Relaxed structures: Cs2Cu3SnF12

One point defect at a time was put into Cs2Cu3SnF12: Cu vacancy; Cs vacancy. The perfect cell has 36 atoms. Its lattice was held, and the atoms relaxed.

Cs2Cu3SnF12 (R-3m), spin-polarized, not the ground state, relaxed in r2SCAN:
{"group": "R-3m", "cell": {"a": 7.099, "c": 20.415}, "sites": [["Cs", "6c", 0, 0, 0.3931], ["Cu", "9d", 0, 0.5, 0.5], ["F", "18h", 0.0666, 0.5333, 0.6127], ["F", "18h", 0.0716, 0.5358, 0.8501], ["Sn", "3a", 0, 0, 0]]}

Cs2Cu3SnF12 (R-3m), spin-polarized, not the ground state, relaxed in PBEsol:
{"group": "R-3m", "cell": {"a": 7.071, "c": 20.572}, "sites": [["Cs", "6c", 0, 0, 0.3932], ["Cu", "9d", 0, 0.5, 0.5], ["F", "18h", 0.0641, 0.5321, 0.6129], ["F", "18h", 0.0691, 0.5345, 0.8507], ["Sn", "3a", 0, 0, 0]]}

A neutral Cu vacancy in Cs2Cu3SnF12 (R-3m), 36-atom cell, spin-polarized, not the ground state, relaxed in r2SCAN:
{"group": "C2/m", "cell": {"a": 12.295, "b": 7.099, "c": 14.214, "beta": 106.76}, "sites": [["Cs", "4i", 0.0594, 0.5, 0.1688], ["Cs", "4i", 0.064, 0, 0.6585], ["Cu", "2a", 0, 0, 0], ["Cu", "4e", 0.25, 0.25, 0], ["Cu", "4f", 0.25, 0.25, 0.5], ["F", "4i", 0.0871, 0, 0.1642], ["F", "4i", 0.0884, 0.5, 0.6942], ["F", "4i", 0.2088, 0.5, 0.0221], ["F", "4i", 0.2167, 0.5, 0.4649], ["F", "8j", 0.0929, 0.1948, 0.9728], ["F", "8j", 0.1063, 0.21, 0.4894], ["F", "8j", 0.2144, 0.2021, 0.3247], ["F", "8j", 0.2248, 0.2994, 0.8474], ["Sn", "4i", 0.2491, 0, 0.2431]]}

A neutral Cu vacancy in Cs2Cu3SnF12 (R-3m), 36-atom cell, spin-polarized, not the ground state, relaxed in PBEsol (doubtful):
{"group": "C2/m", "cell": {"a": 12.247, "b": 7.071, "c": 14.31, "beta": 106.58}, "sites": [["Cs", "4i", 0.0639, 0, 0.6706], ["Cs", "4i", 0.0652, 0.5, 0.1543], ["Cu", "2d", 0, 0.5, 0.5], ["Cu", "4e", 0.25, 0.25, 0], ["Cu", "4f", 0.25, 0.25, 0.5], ["F", "4i", 0.0851, 0, 0.2], ["F", "4i", 0.0862, 0.5, 0.6683], ["F", "4i", 0.2046, 0, 0.5198], ["F", "4i", 0.2166, 0, 0.9627], ["F", "8j", 0.0927, 0.3104, 0.4739], ["F", "8j", 0.1046, 0.2896, 0.9868], ["F", "8j", 0.22, 0.2941, 0.8238], ["F", "8j", 0.2257, 0.2036, 0.3497], ["Sn", "4i", 0.2495, 0, 0.2585]]}

A neutral Cs vacancy in Cs2Cu3SnF12 (R-3m), 36-atom cell, spin-polarized, not the ground state, relaxed in r2SCAN:
{"group": "R3m", "cell": {"a": 7.099, "c": 40.83}, "sites": [["Cs", "3a", 0, 0, 0.2963], ["Cs", "3a", 0, 0, 0.697], ["Cs", "3a", 0, 0, 0.8119], ["Cu", "9b", 0.001, 0.5005, 0.2483], ["Cu", "9b", 0.167, 0.3341, 0.0843], ["F", "9b", 0.0696, 0.5348, 0.6946], ["F", "9b", 0.0697, 0.5348, 0.1946], ["F", "9b", 0.074, 0.537, 0.5763], ["F", "9b", 0.0746, 0.5373, 0.0756], ["F", "9b", 0.2007, 0.4013, 0.6392], ["F", "9b", 0.2024, 0.4048, 0.7576], ["F", "9b", 0.2039, 0.4079, 0.1379], ["F", "9b", 0.2063, 0.4127, 0.2576], ["Sn", "3a", 0, 0, 0], ["Sn", "3a", 0, 0, 0.5002]]}
